Relaxed structures from a DFT study of Co on C's site in C (Fd-3m)

They can include metastable forms and reference structures, such as a clean host or a free molecule. Learned potentials proposed many of the starting structures, and made any amorphous part.

A periodic cell (C127Co, charge -1), relaxed in r2SCAN:
128
Lattice="7.1195 -7.1195 0 7.1195 0 7.1195 0 -7.1195 7.1195" pbc="T T T"
C 4.898 -3.998 1.333
C 3.134 -2.244 1.343
C 6.627 -5.735 1.391
C 1.412 -0.634 1.54
C 5.788 -6.669 2.237
C 4.013 -4.894 2.226
C 2.227 -3.123 2.236
C 7.572 -8.513 2.294
C 6.677 -7.571 3.132
C 4.898 -5.787 3.122
C 8.456 -5.787 3.13
C 3.123 -4.006 3.113
C 6.682 -3.994 3.126
C 4.902 -2.222 3.119
C 3.135 -0.443 3.144
C 1.33 -2.259 3.157
C 7.568 -10.23 4.008
C 5.779 -8.45 4.017
C 9.348 -8.458 4.021
C 4.012 -6.667 4
C 7.562 -6.675 4.016
C 2.227 -4.883 3.995
C 5.788 -4.891 4.009
C 4.009 -3.111 4.008
C 6.674 -9.339 4.901
C 4.889 -7.56 4.903
C 8.458 -7.562 4.904
C 3.137 -5.777 4.872
C 6.675 -5.782 4.902
C 10.239 -5.782 4.902
C 1.33 -3.962 4.859
C 4.902 -4 4.898
C 8.457 -4.002 4.901
C 3.124 -2.217 4.903
C 6.68 -2.228 4.89
C 4.898 -0.435 4.894
C 7.572 -11.948 5.723
C 2.231 -6.641 5.746
C 5.78 -10.224 5.789
C 9.347 -10.219 5.78
C 3.989 -8.445 5.794
C 7.563 -8.449 5.791
C 11.132 -8.448 5.791
C 5.779 -6.671 5.791
C 9.346 -6.671 5.792
C 4.009 -4.886 5.783
C 7.564 -4.893 5.791
C 5.788 -3.112 5.789
C 1.414 -5.586 6.475
C 6.626 -0.488 6.627
C 6.678 -11.11 6.668
C 4.889 -9.337 6.678
C 8.458 -9.336 6.677
C 3.092 -7.55 6.687
C 6.672 -7.56 6.68
C 10.241 -7.559 6.679
C 4.89 -5.781 6.678
C 8.457 -5.782 6.68
C 12.025 -5.782 6.679
C 3.134 -3.978 6.675
C 6.675 -4.004 6.681
C 10.238 -4.003 6.679
C 4.898 -2.224 6.684
C 8.454 -2.228 6.685
C 9.348 -11.974 7.54
Co 7.796 -13.79 7.567
C 5.789 -12.006 7.57
C 4.011 -10.238 7.572
C 7.562 -10.225 7.563
C 11.13 -10.223 7.564
C 2.229 -8.488 7.597
C 12.908 -8.456 7.566
C 5.779 -8.449 7.568
C 9.347 -8.448 7.567
C 3.99 -6.671 7.568
C 7.563 -6.671 7.568
C 11.132 -6.67 7.568
C 5.779 -4.893 7.568
C 9.347 -4.893 7.569
C 7.562 -3.116 7.573
C 3.094 -5.79 8.45
C 8.455 -11.112 8.451
C 6.675 -9.338 8.456
C 10.239 -9.338 8.457
C 4.889 -7.56 8.458
C 8.457 -7.56 8.457
C 12.025 -7.559 8.457
C 6.672 -5.782 8.457
C 10.241 -5.782 8.457
C 4.889 -4.004 8.458
C 8.457 -4.006 8.459
C 6.678 -2.232 8.469
C 11.109 -12.015 9.343
C 5.788 -10.23 9.348
C 9.342 -10.227 9.344
C 12.899 -10.237 9.347
C 7.564 -8.449 9.346
C 11.128 -8.448 9.345
C 5.779 -6.67 9.346
C 9.347 -6.67 9.345
C 7.562 -4.893 9.346
C 9.35 -13.818 9.39
C 7.567 -12.005 9.355
C 4.009 -8.455 9.354
C 10.229 -11.122 10.237
C 8.457 -9.339 10.235
C 12.013 -9.341 10.239
C 6.675 -7.558 10.234
C 10.239 -7.559 10.234
C 4.889 -5.781 10.234
C 8.457 -5.779 10.231
C 6.674 -4.002 10.236
C 11.131 -13.794 11.136
C 9.342 -12.014 11.133
C 12.899 -12.01 11.12
C 7.567 -10.23 11.128
C 11.12 -10.231 11.128
C 5.788 -8.45 11.126
C 9.342 -8.447 11.123
C 7.562 -6.666 11.121
C 12.014 -11.12 12.017
C 10.229 -9.339 12.019
C 8.455 -7.554 12.007
C 6.677 -5.77 12.004
C 12.907 -13.792 12.899
C 11.128 -12.013 12.911
C 9.342 -10.233 12.912
C 7.565 -8.456 12.9

A periodic cell (C127Co, charge -1, atomic moments summing to 1.6 μB), relaxed in r2SCAN:
128
Lattice="7.1195 -7.1195 0 7.1195 0 7.1195 0 -7.1195 7.1195" pbc="T T T"
C 4.876 -3.989 1.329
C 3.136 -2.244 1.331
C 6.531 -5.701 1.425
C 1.468 -0.585 1.471
C 5.751 -6.666 2.246
C 3.997 -4.894 2.226
C 2.225 -3.118 2.227
C 7.582 -8.479 2.25
C 6.676 -7.565 3.114
C 4.875 -5.79 3.132
C 8.453 -5.792 3.112
C 3.114 -4.005 3.112
C 6.674 -3.996 3.123
C 1.33 -2.245 3.134
C 4.898 -2.224 3.115
C 3.136 -0.442 3.134
C 7.569 -10.234 4.004
C 5.784 -8.454 4.004
C 9.345 -8.457 4.009
C 4.004 -6.673 4.001
C 7.561 -6.676 4.002
C 2.226 -4.892 3.998
C 5.78 -4.895 4.007
C 4.004 -3.115 4.004
C 6.675 -9.346 4.893
C 4.896 -7.565 4.893
C 8.454 -7.565 4.894
C 3.138 -5.788 4.872
C 6.675 -5.785 4.893
C 10.232 -5.784 4.892
C 1.33 -3.985 4.873
C 4.898 -4.003 4.895
C 8.453 -4.004 4.893
C 3.115 -2.223 4.895
C 6.676 -2.23 4.887
C 4.881 -0.439 4.881
C 7.582 -11.991 5.755
C 5.785 -10.236 5.785
C 9.345 -10.23 5.781
C 4.005 -8.453 5.785
C 7.562 -8.455 5.783
C 11.119 -8.454 5.783
C 2.254 -6.656 5.754
C 5.784 -6.675 5.783
C 9.34 -6.674 5.783
C 4.011 -4.892 5.78
C 7.562 -4.894 5.783
C 5.782 -3.114 5.785
C 1.465 -5.658 6.526
C 6.56 -0.513 6.595
C 6.677 -11.128 6.673
C 4.896 -9.346 6.673
C 8.453 -9.345 6.673
C 3.119 -7.563 6.674
C 6.674 -7.565 6.673
C 10.231 -7.564 6.673
C 4.897 -5.784 6.673
C 8.453 -5.784 6.673
C 12.003 -5.782 6.673
C 3.135 -3.986 6.674
C 6.675 -4.003 6.674
C 10.231 -4.002 6.673
C 4.881 -2.235 6.679
C 8.454 -2.22 6.68
C 9.368 -11.994 7.543
Co 7.62 -13.777 7.582
C 5.753 -11.997 7.572
C 4.004 -10.236 7.566
C 7.561 -10.238 7.561
C 11.125 -10.23 7.562
C 2.252 -8.478 7.582
C 5.783 -8.455 7.563
C 9.34 -8.455 7.563
C 12.88 -8.465 7.559
C 4.005 -6.675 7.563
C 7.562 -6.674 7.563
C 11.117 -6.674 7.564
C 5.784 -4.894 7.563
C 9.34 -4.893 7.563
C 7.562 -3.111 7.565
C 8.452 -11.129 8.445
C 6.675 -9.346 8.452
C 10.231 -9.346 8.453
C 4.897 -7.564 8.454
C 8.452 -7.565 8.453
C 12.003 -7.564 8.456
C 3.118 -5.787 8.451
C 6.674 -5.784 8.454
C 10.23 -5.784 8.454
C 4.896 -4.003 8.454
C 8.454 -4.004 8.454
C 6.678 -2.222 8.455
C 7.551 -12.011 9.348
C 11.123 -12.016 9.341
C 5.781 -10.232 9.343
C 9.337 -10.238 9.34
C 12.904 -10.233 9.342
C 4.01 -8.457 9.346
C 7.561 -8.455 9.343
C 11.116 -8.455 9.343
C 5.783 -6.674 9.344
C 9.34 -6.675 9.343
C 7.562 -4.894 9.343
C 9.371 -13.813 9.368
C 10.232 -11.126 10.231
C 8.453 -9.345 10.232
C 12.013 -9.344 10.232
C 6.675 -7.563 10.234
C 10.231 -7.565 10.234
C 4.895 -5.783 10.234
C 8.454 -5.784 10.232
C 6.675 -4.003 10.233
C 11.125 -13.796 11.127
C 9.338 -12.016 11.121
C 12.904 -12.014 11.122
C 7.561 -10.233 11.124
C 11.12 -10.235 11.123
C 5.782 -8.453 11.122
C 9.339 -8.453 11.124
C 7.562 -6.673 11.124
C 12.013 -11.124 12.013
C 10.232 -9.343 12.014
C 8.456 -7.558 12.013
C 6.677 -5.782 12.011
C 12.878 -13.797 12.887
C 11.116 -12.014 12.903
C 9.338 -10.231 12.905
C 7.557 -8.453 12.9

A periodic cell (C127Co, charge +1), relaxed in r2SCAN:
128
Lattice="7.1195 -7.1195 0 7.1195 0 7.1195 0 -7.1195 7.1195" pbc="T T T"
C 4.878 -3.987 1.339
C 3.13 -2.239 1.34
C 1.444 -0.551 1.44
C 6.559 -5.663 1.456
C 7.568 -8.475 2.246
C 5.763 -6.673 2.248
C 3.999 -4.893 2.227
C 2.225 -3.119 2.227
C 6.678 -7.564 3.124
C 4.878 -5.781 3.132
C 8.456 -5.786 3.125
C 3.114 -4.004 3.115
C 6.668 -3.988 3.132
C 1.337 -2.239 3.129
C 4.895 -2.223 3.114
C 3.129 -0.449 3.129
C 7.565 -10.234 4.004
C 5.784 -8.455 4.007
C 9.344 -8.456 4.009
C 4.003 -6.676 4.006
C 7.564 -6.674 4.009
C 2.225 -4.893 4.001
C 5.782 -4.894 4.011
C 4.004 -3.114 4.004
C 6.677 -9.343 4.896
C 4.897 -7.564 4.896
C 8.456 -7.564 4.898
C 3.13 -5.78 4.88
C 6.675 -5.784 4.898
C 10.235 -5.785 4.896
C 1.337 -3.989 4.879
C 4.894 -4.005 4.895
C 8.456 -4.006 4.896
C 3.114 -2.225 4.894
C 6.668 -2.241 4.878
C 4.878 -0.448 4.877
C 7.569 -11.992 5.763
C 5.784 -10.232 5.783
C 9.344 -10.23 5.783
C 4.007 -8.455 5.784
C 7.564 -8.453 5.785
C 11.118 -8.456 5.783
C 2.245 -6.674 5.766
C 5.785 -6.675 5.785
C 9.343 -6.674 5.786
C 4.009 -4.894 5.784
C 7.564 -4.896 5.786
C 5.782 -3.121 5.784
C 1.445 -5.677 6.568
C 6.559 -0.566 6.554
C 6.678 -11.115 6.674
C 4.897 -9.343 6.674
C 8.456 -9.341 6.674
C 3.125 -7.563 6.675
C 6.676 -7.564 6.675
C 10.233 -7.565 6.674
C 4.899 -5.784 6.675
C 8.455 -5.785 6.675
C 12.008 -5.786 6.676
C 3.13 -3.99 6.67
C 6.676 -4.008 6.675
C 10.235 -4.006 6.675
C 4.878 -2.242 6.67
C 8.456 -2.235 6.676
Co 7.542 -13.792 7.564
C 5.764 -11.991 7.564
C 9.364 -11.995 7.565
C 4.003 -10.233 7.562
C 7.564 -10.23 7.564
C 11.123 -10.235 7.567
C 2.244 -8.472 7.563
C 5.785 -8.453 7.564
C 9.343 -8.453 7.565
C 12.883 -8.476 7.565
C 4.008 -6.674 7.564
C 7.564 -6.675 7.565
C 11.12 -6.675 7.565
C 5.785 -4.895 7.565
C 9.343 -4.896 7.564
C 7.564 -3.119 7.565
C 8.455 -11.115 8.453
C 6.676 -9.341 8.454
C 10.234 -9.343 8.454
C 4.898 -7.564 8.454
C 8.455 -7.564 8.454
C 12.007 -7.563 8.454
C 3.125 -5.785 8.454
C 6.676 -5.785 8.454
C 10.233 -5.784 8.455
C 4.897 -4.005 8.455
C 8.456 -4.007 8.455
C 6.678 -2.234 8.454
C 11.127 -12.013 9.345
C 5.782 -10.228 9.345
C 9.345 -10.232 9.345
C 12.904 -10.236 9.346
C 4.009 -8.455 9.345
C 7.564 -8.454 9.344
C 11.122 -8.455 9.345
C 5.785 -6.674 9.343
C 9.343 -6.675 9.344
C 7.564 -4.895 9.343
C 9.364 -13.794 9.363
C 7.569 -11.994 9.365
C 10.236 -11.125 10.234
C 8.456 -9.343 10.233
C 12.016 -9.344 10.235
C 6.675 -7.564 10.231
C 10.235 -7.564 10.233
C 4.897 -5.785 10.233
C 8.456 -5.784 10.231
C 6.677 -4.005 10.233
C 11.123 -13.792 11.123
C 9.345 -12.014 11.127
C 12.903 -12.013 11.122
C 7.569 -10.234 11.124
C 11.124 -10.235 11.125
C 5.782 -8.455 11.118
C 9.345 -8.455 11.122
C 7.564 -6.674 11.12
C 12.016 -11.125 12.015
C 10.236 -9.344 12.014
C 8.456 -7.562 12.005
C 6.678 -5.785 12.005
C 12.883 -13.795 12.881
C 11.122 -12.014 12.904
C 9.345 -10.237 12.903
C 7.569 -8.475 12.884

A periodic cell (C127Co, charge -3, atomic moments summing to 1.6 μB), relaxed in r2SCAN:
128
Lattice="7.1195 -7.1195 0 7.1195 0 7.1195 0 -7.1195 7.1195" pbc="T T T"
C 4.879 -3.99 1.325
C 3.133 -2.245 1.328
C 6.568 -5.686 1.436
C 1.457 -0.6 1.493
C 7.586 -8.473 2.244
C 5.773 -6.65 2.234
C 4.001 -4.893 2.226
C 2.221 -3.118 2.228
C 6.679 -7.562 3.107
C 4.878 -5.793 3.129
C 8.452 -5.788 3.11
C 3.111 -4.007 3.111
C 6.68 -3.989 3.129
C 1.324 -2.251 3.14
C 4.895 -2.224 3.112
C 3.133 -0.437 3.135
C 7.577 -10.234 4.004
C 9.342 -8.458 4.008
C 5.787 -8.45 4.003
C 4.005 -6.666 4
C 7.562 -6.675 4
C 2.222 -4.89 3.999
C 5.778 -4.893 4.006
C 4 -3.114 4.004
C 6.676 -9.344 4.893
C 4.892 -7.564 4.893
C 8.453 -7.563 4.894
C 3.133 -5.791 4.873
C 6.673 -5.784 4.892
C 10.235 -5.786 4.894
C 1.324 -3.978 4.868
C 4.896 -4.005 4.896
C 8.455 -4.003 4.893
C 3.111 -2.222 4.897
C 6.68 -2.239 4.878
C 4.878 -0.435 4.879
C 7.586 -11.995 5.763
C 5.788 -10.235 5.788
C 9.341 -10.23 5.779
C 7.563 -8.454 5.784
C 11.12 -8.455 5.782
C 3.998 -8.45 5.788
C 5.78 -6.673 5.784
C 9.341 -6.675 5.784
C 2.236 -6.646 5.759
C 4.003 -4.892 5.781
C 7.561 -4.893 5.783
C 5.779 -3.116 5.782
C 1.459 -5.627 6.513
C 6.568 -0.543 6.573
C 6.679 -11.132 6.676
C 4.892 -9.345 6.673
C 8.453 -9.343 6.675
C 3.103 -7.561 6.676
C 6.672 -7.564 6.673
C 10.236 -7.564 6.674
C 4.89 -5.785 6.674
C 8.454 -5.783 6.672
C 12.022 -5.788 6.677
C 3.133 -3.984 6.68
C 6.673 -4.002 6.674
C 10.235 -4.005 6.675
C 4.879 -2.239 6.683
C 8.452 -2.219 6.677
C 9.356 -11.99 7.535
C 12.892 -8.463 7.539
Co 7.661 -13.792 7.562
C 5.772 -12.004 7.588
C 4.004 -10.237 7.57
C 7.562 -10.238 7.563
C 11.124 -10.23 7.557
C 2.237 -8.478 7.592
C 5.78 -8.454 7.564
C 9.341 -8.453 7.563
C 3.992 -6.674 7.564
C 7.561 -6.674 7.564
C 11.126 -6.674 7.564
C 5.78 -4.894 7.563
C 9.341 -4.895 7.564
C 7.562 -3.11 7.564
C 8.452 -11.129 8.45
C 6.673 -9.346 8.453
C 10.235 -9.343 8.452
C 4.891 -7.564 8.453
C 8.454 -7.565 8.455
C 12.022 -7.56 8.45
C 3.103 -5.787 8.45
C 6.672 -5.784 8.454
C 10.236 -5.784 8.453
C 4.892 -4.003 8.454
C 8.453 -4.005 8.452
C 6.679 -2.216 8.451
C 11.118 -12.018 9.339
C 5.779 -10.232 9.345
C 9.337 -10.235 9.338
C 12.908 -10.233 9.339
C 4.003 -8.456 9.346
C 7.561 -8.455 9.344
C 11.124 -8.449 9.339
C 5.78 -6.675 9.344
C 9.341 -6.673 9.342
C 7.563 -4.894 9.343
C 9.355 -13.822 9.367
C 7.537 -12 9.358
C 10.231 -11.124 10.232
C 8.455 -9.345 10.234
C 12.016 -9.342 10.231
C 6.674 -7.564 10.235
C 10.235 -7.562 10.233
C 4.892 -5.784 10.234
C 8.453 -5.786 10.233
C 6.676 -4.003 10.234
C 11.124 -13.801 11.127
C 9.338 -12.018 11.123
C 12.907 -12.018 11.124
C 7.559 -10.234 11.123
C 11.123 -10.233 11.123
C 5.778 -8.455 11.121
C 9.338 -8.449 11.124
C 7.562 -6.673 11.127
C 12.016 -11.126 12.015
C 10.231 -9.343 12.014
C 8.452 -7.561 12.016
C 6.679 -5.786 12.02
C 12.892 -13.818 12.893
C 11.125 -12.019 12.908
C 9.337 -10.233 12.909
C 7.537 -8.467 12.888

A periodic cell (C127Co, charge -2, atomic moments summing to 2.4 μB), relaxed in r2SCAN:
128
Lattice="7.1195 -7.1195 0 7.1195 0 7.1195 0 -7.1195 7.1195" pbc="T T T"
C 4.881 -3.982 1.331
C 3.138 -2.241 1.333
C 6.552 -5.656 1.464
C 1.464 -0.567 1.465
C 7.592 -8.471 2.249
C 5.768 -6.648 2.249
C 4.004 -4.889 2.231
C 2.229 -3.116 2.232
C 6.682 -7.559 3.116
C 4.881 -5.788 3.138
C 8.457 -5.783 3.116
C 3.118 -4.003 3.117
C 6.685 -3.983 3.136
C 1.332 -2.24 3.137
C 4.899 -2.218 3.116
C 3.138 -0.435 3.138
C 7.575 -10.23 4.008
C 9.348 -8.454 4.013
C 5.791 -8.448 4.008
C 4.007 -6.665 4.007
C 7.567 -6.67 4.006
C 2.228 -4.888 4.004
C 5.784 -4.888 4.013
C 4.008 -3.111 4.008
C 6.681 -9.34 4.899
C 4.898 -7.561 4.898
C 8.459 -7.56 4.898
C 3.138 -5.787 4.879
C 6.679 -5.781 4.898
C 10.239 -5.781 4.898
C 1.331 -3.982 4.88
C 4.899 -4.004 4.901
C 8.459 -4 4.897
C 3.119 -2.22 4.9
C 6.685 -2.239 4.88
C 4.881 -0.434 4.879
C 7.592 -11.99 5.768
C 5.791 -10.231 5.79
C 9.348 -10.226 5.785
C 11.123 -8.452 5.786
C 4.005 -8.446 5.792
C 7.569 -8.449 5.789
C 5.787 -6.671 5.788
C 9.347 -6.671 5.789
C 2.248 -6.646 5.766
C 4.01 -4.89 5.788
C 7.566 -4.89 5.788
C 5.785 -3.116 5.786
C 1.464 -5.655 6.552
C 6.552 -0.565 6.553
C 6.682 -11.123 6.68
C 4.898 -9.341 6.677
C 8.459 -9.341 6.679
C 3.114 -7.558 6.681
C 6.678 -7.561 6.678
C 10.239 -7.561 6.678
C 4.899 -5.782 6.679
C 8.459 -5.78 6.677
C 12.023 -5.784 6.682
C 3.137 -3.981 6.685
C 6.678 -4.001 6.678
C 10.239 -4 6.678
C 4.881 -2.24 6.686
C 8.457 -2.218 6.68
C 9.368 -11.988 7.543
C 12.887 -8.471 7.546
Co 7.57 -13.79 7.568
C 5.767 -11.989 7.59
C 4.007 -10.232 7.573
C 7.567 -10.233 7.568
C 11.127 -10.229 7.563
C 2.249 -8.473 7.593
C 5.787 -8.451 7.568
C 9.347 -8.45 7.568
C 4.003 -6.671 7.568
C 7.567 -6.671 7.568
C 11.129 -6.671 7.568
C 5.787 -4.891 7.568
C 9.347 -4.891 7.568
C 7.567 -3.108 7.568
C 8.457 -11.122 8.456
C 6.679 -9.341 8.458
C 10.239 -9.341 8.458
C 4.9 -7.56 8.457
C 8.458 -7.561 8.459
C 12.022 -7.557 8.455
C 3.114 -5.783 8.456
C 6.678 -5.781 8.458
C 10.239 -5.78 8.459
C 4.898 -4 8.459
C 8.459 -4.001 8.457
C 6.682 -2.218 8.456
C 11.125 -12.014 9.344
C 9.344 -10.231 9.345
C 12.911 -10.23 9.345
C 4.01 -8.451 9.348
C 7.566 -8.451 9.348
C 11.128 -8.446 9.343
C 5.787 -6.67 9.348
C 9.347 -6.67 9.347
C 7.569 -4.892 9.347
C 9.368 -13.815 9.37
C 7.545 -11.989 9.369
C 5.785 -10.226 9.35
C 10.239 -11.121 10.237
C 8.459 -9.341 10.239
C 12.02 -9.338 10.235
C 6.679 -7.56 10.238
C 10.239 -7.56 10.238
C 4.898 -5.78 10.239
C 8.459 -5.781 10.238
C 6.681 -4.001 10.238
C 11.127 -13.796 11.129
C 9.344 -12.013 11.127
C 12.911 -12.012 11.129
C 7.563 -10.23 11.128
C 11.129 -10.23 11.128
C 5.784 -8.453 11.123
C 9.344 -8.447 11.129
C 7.567 -6.671 11.13
C 12.02 -11.123 12.021
C 10.238 -9.34 12.019
C 8.457 -7.559 12.02
C 6.682 -5.783 12.02
C 12.887 -13.813 12.887
C 11.128 -12.015 12.913
C 9.344 -10.229 12.911
C 7.545 -8.472 12.886

A periodic cell (C127Co, atomic moments summing to 0.8 μB), relaxed in r2SCAN:
128
Lattice="7.1195 -7.1195 0 7.1195 0 7.1195 0 -7.1195 7.1195" pbc="T T T"
C 4.888 -3.992 1.334
C 3.132 -2.242 1.34
C 6.586 -5.697 1.424
C 1.433 -0.596 1.495
C 5.773 -6.671 2.243
C 4.005 -4.893 2.225
C 2.226 -3.121 2.23
C 7.572 -8.494 2.27
C 6.678 -7.567 3.127
C 4.887 -5.785 3.127
C 8.456 -5.786 3.125
C 3.119 -4.005 3.113
C 6.675 -3.99 3.129
C 1.333 -2.249 3.143
C 4.899 -2.223 3.115
C 3.133 -0.446 3.137
C 7.566 -10.231 4.005
C 5.782 -8.452 4.011
C 9.346 -8.457 4.015
C 4.007 -6.67 4.003
C 7.563 -6.673 4.011
C 2.226 -4.888 3.996
C 5.784 -4.893 4.009
C 4.006 -3.112 4.005
C 6.675 -9.341 4.897
C 4.893 -7.561 4.898
C 8.457 -7.562 4.9
C 3.133 -5.778 4.875
C 6.675 -5.782 4.899
C 10.237 -5.782 4.897
C 1.332 -3.976 4.868
C 4.898 -4.002 4.895
C 8.457 -4.003 4.897
C 3.119 -2.221 4.898
C 6.675 -2.233 4.884
C 4.887 -0.44 4.885
C 7.572 -11.969 5.742
C 5.782 -10.227 5.786
C 9.345 -10.224 5.78
C 7.563 -8.45 5.787
C 11.125 -8.452 5.785
C 3.998 -8.448 5.789
C 2.24 -6.656 5.756
C 5.782 -6.671 5.788
C 9.345 -6.672 5.788
C 4.009 -4.889 5.782
C 7.564 -4.893 5.787
C 5.784 -3.115 5.785
C 1.432 -5.628 6.518
C 6.587 -0.525 6.589
C 6.678 -11.112 6.67
C 4.893 -9.339 6.676
C 8.457 -9.338 6.675
C 3.11 -7.555 6.681
C 6.674 -7.561 6.676
C 10.237 -7.562 6.676
C 4.894 -5.781 6.676
C 8.456 -5.783 6.676
C 12.014 -5.783 6.676
C 3.132 -3.983 6.671
C 6.675 -4.004 6.676
C 10.236 -4.004 6.677
C 4.888 -2.232 6.677
C 8.455 -2.23 6.681
Co 7.661 -13.791 7.568
C 5.774 -11.998 7.565
C 9.357 -11.984 7.551
C 4.007 -10.234 7.567
C 7.563 -10.227 7.563
C 11.127 -10.229 7.564
C 2.239 -8.479 7.58
C 5.783 -8.45 7.566
C 12.895 -8.466 7.565
C 9.345 -8.45 7.565
C 4 -6.671 7.567
C 7.564 -6.672 7.565
C 11.125 -6.672 7.566
C 5.782 -4.893 7.566
C 9.345 -4.894 7.565
C 7.563 -3.117 7.568
C 8.455 -11.114 8.451
C 6.676 -9.339 8.454
C 10.236 -9.34 8.455
C 4.894 -7.562 8.456
C 8.456 -7.561 8.454
C 12.014 -7.561 8.454
C 3.109 -5.787 8.452
C 6.674 -5.783 8.454
C 10.236 -5.782 8.455
C 4.893 -4.004 8.456
C 8.456 -4.006 8.456
C 6.678 -2.232 8.461
C 11.118 -12.014 9.342
C 5.785 -10.229 9.345
C 9.343 -10.23 9.344
C 12.901 -10.236 9.346
C 4.009 -8.455 9.349
C 7.564 -8.45 9.344
C 11.124 -8.451 9.345
C 5.782 -6.671 9.344
C 9.344 -6.672 9.344
C 7.563 -4.893 9.344
C 9.359 -13.808 9.376
C 7.566 -11.998 9.36
C 10.233 -11.123 10.234
C 8.457 -9.34 10.233
C 12.015 -9.342 10.236
C 6.675 -7.561 10.233
C 10.237 -7.561 10.233
C 4.892 -5.782 10.233
C 8.456 -5.781 10.23
C 6.675 -4.003 10.234
C 11.126 -13.793 11.128
C 9.343 -12.013 11.128
C 12.9 -12.011 11.12
C 7.567 -10.231 11.126
C 11.121 -10.231 11.125
C 5.783 -8.452 11.122
C 9.343 -8.45 11.123
C 7.563 -6.67 11.119
C 12.014 -11.121 12.015
C 10.233 -9.34 12.016
C 8.456 -7.557 12.006
C 6.677 -5.776 12.003
C 12.892 -13.793 12.888
C 11.124 -12.012 12.906
C 9.344 -10.233 12.907
C 7.567 -8.464 12.891
